Relaxed structures: TiNbWAl

In TiNbWAl, a fraction x of the Nb atoms was replaced by Ta. Every composition used one cell of 12 atoms with 3 of these sites, and the atoms and the lattice relaxed.

TiNbWAl (I-4m2), relaxed in r2SCAN (our DFT code):
{"group": "I-4m2", "cell": {"a": 4.527, "c": 6.406}, "sites": [["Al", "2d", 0, 0.5, 0.75], ["Nb", "2b", 0, 0, 0.5], ["Ti", "2a", 0, 0, 0], ["W", "2c", 0, 0.5, 0.25]]}

TiNbWAl (I-4m2), relaxed in PBEsol (our DFT code):
{"group": "I-4m2", "cell": {"a": 4.497, "c": 6.363}, "sites": [["Al", "2d", 0, 0.5, 0.75], ["Nb", "2b", 0, 0, 0.5], ["Ti", "2a", 0, 0, 0], ["W", "2c", 0, 0.5, 0.25]]}

TiNbWAl (started in I-4m2), relaxed in mBEEF (VASP):
{"group": "Imm2", "cell": {"a": 4.492, "b": 4.495, "c": 6.359}, "sites": [["Al", "2b", 0, 0.5, 0.75], ["Nb", "2a", 0, 0, 0.5], ["Ti", "2a", 0, 0, 0], ["W", "2b", 0, 0.5, 0.2501]]}

TiNbWAl (started in I-4m2), relaxed in HSEsol+SOC (our DFT code):
{"group": "Imm2", "cell": {"a": 4.488, "b": 4.488, "c": 6.35}, "sites": [["Al", "2b", 0, 0.5, 0.25], ["Nb", "2a", 0, 0, 0.5], ["Ti", "2a", 0, 0, 0], ["W", "2b", 0, 0.5, 0.7501]]}

TiNbWAl (I-4m2), relaxed in HSE06 (our DFT code):
{"group": "I-4m2", "cell": {"a": 4.515, "c": 6.39}, "sites": [["Al", "2c", 0, 0.5, 0.25], ["Nb", "2a", 0, 0, 0], ["Ti", "2b", 0, 0, 0.5], ["W", "2d", 0, 0.5, 0.75]]}

Ti3TaNb2W3Al3 (Imm2), relaxed in PBEsol (our DFT code):
{"group": "Imm2", "cell": {"a": 4.497, "b": 13.488, "c": 6.364}, "sites": [["Al", "2b", 0, 0.5, 0.7494], ["Al", "4d", 0, 0.1667, 0.7503], ["Nb", "4d", 0, 0.3331, 0.5], ["Ta", "2a", 0, 0, 0.4999], ["Ti", "2a", 0, 0, 0.0004], ["Ti", "4d", 0, 0.3339, 0.9999], ["W", "2b", 0, 0.5, 0.2503], ["W", "4d", 0, 0.1666, 0.2498]]}

Ti3TaNb2W3Al3 (Imm2), relaxed in mBEEF (VASP):
{"group": "Imm2", "cell": {"a": 4.491, "b": 13.465, "c": 6.356}, "sites": [["Al", "2a", 0, 0, 0.2492], ["Al", "4d", 0, 0.3337, 0.2503], ["Nb", "4d", 0, 0.1667, 0.4998], ["Ta", "2b", 0, 0.5, 0.5003], ["Ti", "2b", 0, 0.5, 0.9995], ["Ti", "4d", 0, 0.1665, 0.0003], ["W", "2a", 0, 0, 0.7508], ["W", "4d", 0, 0.3336, 0.7497]]}

Ti3TaNb2W3Al3 (Imm2), relaxed in HSEsol+SOC (our DFT code):
{"group": "Imm2", "cell": {"a": 4.488, "b": 13.463, "c": 6.351}, "sites": [["Al", "2a", 0, 0, 0.2508], ["Al", "4d", 0, 0.3333, 0.2496], ["Nb", "4d", 0, 0.1669, 0.5], ["Ta", "2b", 0, 0.5, 0.5], ["Ti", "2b", 0, 0.5, 0.9996], ["Ti", "4d", 0, 0.166, 0.0001], ["W", "2a", 0, 0, 0.7493], ["W", "4d", 0, 0.3333, 0.7504]]}

Ti3TaNb2W3Al3 (Imm2), relaxed in HSE06 (our DFT code):
{"group": "Imm2", "cell": {"a": 4.516, "b": 13.546, "c": 6.391}, "sites": [["Al", "2b", 0, 0.5, 0.749], ["Al", "4d", 0, 0.1668, 0.7505], ["Nb", "4d", 0, 0.3331, 0.4999], ["Ta", "2a", 0, 0, 0.4999], ["Ti", "2a", 0, 0, 0.0003], ["Ti", "4d", 0, 0.334, 0], ["W", "2b", 0, 0.5, 0.2508], ["W", "4d", 0, 0.1667, 0.2496]]}

Ti3Ta2NbW3Al3 (Imm2), relaxed in PBEsol (our DFT code):
{"group": "Imm2", "cell": {"a": 4.496, "b": 13.485, "c": 6.364}, "sites": [["Al", "2b", 0, 0.5, 0.2494], ["Al", "4d", 0, 0.1666, 0.2503], ["Nb", "2a", 0, 0, 0.4999], ["Ta", "4d", 0, 0.3335, 0.5001], ["Ti", "2a", 0, 0, 0.0003], ["Ti", "4d", 0, 0.3327, 0.9998], ["W", "2b", 0, 0.5, 0.7504], ["W", "4d", 0, 0.1667, 0.7498]]}

Ti3Ta2NbW3Al3 (Imm2), relaxed in HSE06 (our DFT code):
{"group": "Imm2", "cell": {"a": 4.516, "b": 13.546, "c": 6.392}, "sites": [["Al", "2b", 0, 0.5, 0.751], ["Al", "4d", 0, 0.1665, 0.7495], ["Nb", "2a", 0, 0, 0.4999], ["Ta", "4d", 0, 0.3336, 0.4999], ["Ti", "2a", 0, 0, 0.9999], ["Ti", "4d", 0, 0.3326, 0.0002], ["W", "2b", 0, 0.5, 0.2492], ["W", "4d", 0, 0.1666, 0.2504]]}

TiTaWAl (Imm2), relaxed in r2SCAN (our DFT code):
{"group": "Imm2", "cell": {"a": 4.521, "b": 4.522, "c": 6.4}, "sites": [["Al", "2b", 0, 0.5, 0.25], ["Ta", "2a", 0, 0, 0.4999], ["Ti", "2a", 0, 0, 0.0001], ["W", "2b", 0, 0.5, 0.75]]}

TiTaWAl (Imm2), relaxed in PBEsol (our DFT code):
{"group": "Imm2", "cell": {"a": 4.494, "b": 4.495, "c": 6.364}, "sites": [["Al", "2b", 0, 0.5, 0.25], ["Ta", "2a", 0, 0, 0.5], ["Ti", "2a", 0, 0, 0.0001], ["W", "2b", 0, 0.5, 0.75]]}

TiTaWAl (Imm2), relaxed in HSEsol+SOC (our DFT code):
{"group": "Imm2", "cell": {"a": 4.487, "b": 4.488, "c": 6.352}, "sites": [["Al", "2b", 0, 0.5, 0.25], ["Ta", "2a", 0, 0, 0.5], ["Ti", "2a", 0, 0, 0.0001], ["W", "2b", 0, 0.5, 0.75]]}

TiTaWAl (Imm2), relaxed in HSE06 (our DFT code):
{"group": "Imm2", "cell": {"a": 4.515, "b": 4.516, "c": 6.392}, "sites": [["Al", "2b", 0, 0.5, 0.25], ["Ta", "2a", 0, 0, 0.4999], ["Ti", "2a", 0, 0, 0.0001], ["W", "2b", 0, 0.5, 0.75]]}
